Relaxed structures: LuCuSb2

In LuCuSb2, every Sb atom was replaced by P or Bi. Each began in the structure of LuCuSb2, and the atoms and the lattice relaxed within its symmetry.

LuCuSb2 (P4/nmm), relaxed in r2SCAN (our DFT code):
{"group": "P4/nmm", "origin": 2, "cell": {"a": 4.236, "c": 9.798}, "sites": [["Cu", "2a", 0.25, 0.75, 0], ["Lu", "2c", 0.25, 0.25, 0.7464], ["Sb", "2b", 0.25, 0.75, 0.5], ["Sb", "2c", 0.25, 0.25, 0.1624]]}

LuCuSb2 (P4/nmm), relaxed in PBEsol (our DFT code):
{"group": "P4/nmm", "origin": 2, "cell": {"a": 4.236, "c": 9.427}, "sites": [["Cu", "2a", 0.25, 0.75, 0], ["Lu", "2c", 0.25, 0.25, 0.7507], ["Sb", "2b", 0.25, 0.75, 0.5], ["Sb", "2c", 0.25, 0.25, 0.1667]]}

LuCuSb2 (P4/nmm), relaxed in SG4 (VASP):
{"group": "P4/nmm", "origin": 2, "cell": {"a": 4.241, "c": 9.385}, "sites": [["Cu", "2a", 0.25, 0.75, 0], ["Lu", "2c", 0.25, 0.25, 0.7509], ["Sb", "2b", 0.25, 0.75, 0.5], ["Sb", "2c", 0.25, 0.25, 0.1682]]}

LuCuSb2 (P4/nmm), relaxed in r2SCAN+SOC (our DFT code):
{"group": "P4/nmm", "origin": 2, "cell": {"a": 4.237, "c": 9.776}, "sites": [["Cu", "2a", 0.25, 0.75, 0], ["Lu", "2c", 0.25, 0.25, 0.746], ["Sb", "2b", 0.25, 0.75, 0.5], ["Sb", "2c", 0.25, 0.25, 0.1627]]}

LuCuSb2 (P4/nmm), relaxed in HSE06 (our DFT code):
{"group": "P4/nmm", "origin": 2, "cell": {"a": 4.257, "c": 9.75}, "sites": [["Cu", "2a", 0.25, 0.75, 0], ["Lu", "2c", 0.25, 0.25, 0.7461], ["Sb", "2b", 0.25, 0.75, 0.5], ["Sb", "2c", 0.25, 0.25, 0.1649]]}

LuCuP2 (P4/nmm), relaxed in PBEsol (our DFT code):
{"group": "P4/nmm", "origin": 2, "cell": {"a": 3.626, "c": 9.411}, "sites": [["Cu", "2a", 0.25, 0.75, 0], ["Lu", "2c", 0.25, 0.25, 0.7305], ["P", "2b", 0.25, 0.75, 0.5], ["P", "2c", 0.25, 0.25, 0.1621]]}

LuCuP2 (P4/nmm), relaxed in SG4 (VASP):
{"group": "P4/nmm", "origin": 2, "cell": {"a": 3.624, "c": 9.412}, "sites": [["Cu", "2a", 0.25, 0.75, 0], ["Lu", "2c", 0.25, 0.25, 0.7305], ["P", "2b", 0.25, 0.75, 0.5], ["P", "2c", 0.25, 0.25, 0.1625]]}

LuCuP2 (P4/nmm), relaxed in r2SCAN+SOC (our DFT code):
{"group": "P4/nmm", "origin": 2, "cell": {"a": 3.652, "c": 9.575}, "sites": [["Cu", "2a", 0.25, 0.75, 0], ["Lu", "2c", 0.25, 0.25, 0.7293], ["P", "2b", 0.25, 0.75, 0.5], ["P", "2c", 0.25, 0.25, 0.16]]}

LuCuP2 (P4/nmm), relaxed in HSE06 (our DFT code):
{"group": "P4/nmm", "origin": 2, "cell": {"a": 3.656, "c": 9.651}, "sites": [["Cu", "2a", 0.25, 0.75, 0], ["Lu", "2c", 0.25, 0.25, 0.7295], ["P", "2b", 0.25, 0.75, 0.5], ["P", "2c", 0.25, 0.25, 0.1618]]}

LuCuBi2 (P4/nmm), relaxed in PBEsol (our DFT code):
{"group": "P4/nmm", "origin": 2, "cell": {"a": 4.464, "c": 9.287}, "sites": [["Bi", "2b", 0.25, 0.75, 0.5], ["Bi", "2c", 0.25, 0.25, 0.1717], ["Cu", "2a", 0.25, 0.75, 0], ["Lu", "2c", 0.25, 0.25, 0.7681]]}

LuCuBi2 (P4/nmm), relaxed in SG4 (VASP):
{"group": "P4/nmm", "origin": 2, "cell": {"a": 4.461, "c": 9.286}, "sites": [["Bi", "2b", 0.25, 0.75, 0.5], ["Bi", "2c", 0.25, 0.25, 0.1731], ["Cu", "2a", 0.25, 0.75, 0], ["Lu", "2c", 0.25, 0.25, 0.7674]]}

LuCuBi2 (P4/nmm), relaxed in r2SCAN+SOC (our DFT code):
{"group": "P4/nmm", "origin": 2, "cell": {"a": 4.492, "c": 9.461}, "sites": [["Bi", "2b", 0.25, 0.75, 0.5], ["Bi", "2c", 0.25, 0.25, 0.1668], ["Cu", "2a", 0.25, 0.75, 0], ["Lu", "2c", 0.25, 0.25, 0.7635]]}

LuCuBi2 (P4/nmm), relaxed in HSE06 (our DFT code):
{"group": "P4/nmm", "origin": 2, "cell": {"a": 4.466, "c": 9.653}, "sites": [["Bi", "2b", 0.25, 0.75, 0.5], ["Bi", "2c", 0.25, 0.25, 0.1696], ["Cu", "2a", 0.25, 0.75, 0], ["Lu", "2c", 0.25, 0.25, 0.7582]]}

LuCuBi2 (P4/nmm), held on the lattice of LuCuSb2, relaxed in r2SCAN (our DFT code):
{"group": "P4/nmm", "origin": 2, "cell": {"a": 4.236, "c": 9.803}, "sites": [["Bi", "2b", 0.25, 0.75, 0.5], ["Bi", "2c", 0.25, 0.25, 0.1708], ["Cu", "2a", 0.25, 0.75, 0], ["Lu", "2c", 0.25, 0.25, 0.7548]]}

LuCuBi2 (P4/nmm), held on the lattice of LuCuSb2, relaxed in PBEsol (our DFT code):
{"group": "P4/nmm", "origin": 2, "cell": {"a": 4.236, "c": 9.427}, "sites": [["Bi", "2b", 0.25, 0.75, 0.5], ["Bi", "2c", 0.25, 0.25, 0.1754], ["Cu", "2a", 0.25, 0.75, 0], ["Lu", "2c", 0.25, 0.25, 0.7592]]}

LuCuBi2 (P4/nmm), held on the lattice of LuCuSb2, relaxed in SG4 (VASP):
{"group": "P4/nmm", "origin": 2, "cell": {"a": 4.241, "c": 9.386}, "sites": [["Bi", "2b", 0.25, 0.75, 0.5], ["Bi", "2c", 0.25, 0.25, 0.1765], ["Cu", "2a", 0.25, 0.75, 0], ["Lu", "2c", 0.25, 0.25, 0.7595]]}

LuCuBi2 (P4/nmm), held on the lattice of LuCuSb2, relaxed in r2SCAN+SOC (our DFT code):
{"group": "P4/nmm", "origin": 2, "cell": {"a": 4.237, "c": 9.778}, "sites": [["Bi", "2b", 0.25, 0.75, 0.5], ["Bi", "2c", 0.25, 0.25, 0.1713], ["Cu", "2a", 0.25, 0.75, 0], ["Lu", "2c", 0.25, 0.25, 0.7534]]}

LuCuBi2 (P4/nmm), held on the lattice of LuCuSb2, relaxed in HSE06 (our DFT code):
{"group": "P4/nmm", "origin": 2, "cell": {"a": 4.256, "c": 9.754}, "sites": [["Bi", "2b", 0.25, 0.75, 0.5], ["Bi", "2c", 0.25, 0.25, 0.1725], ["Cu", "2a", 0.25, 0.75, 0], ["Lu", "2c", 0.25, 0.25, 0.7527]]}
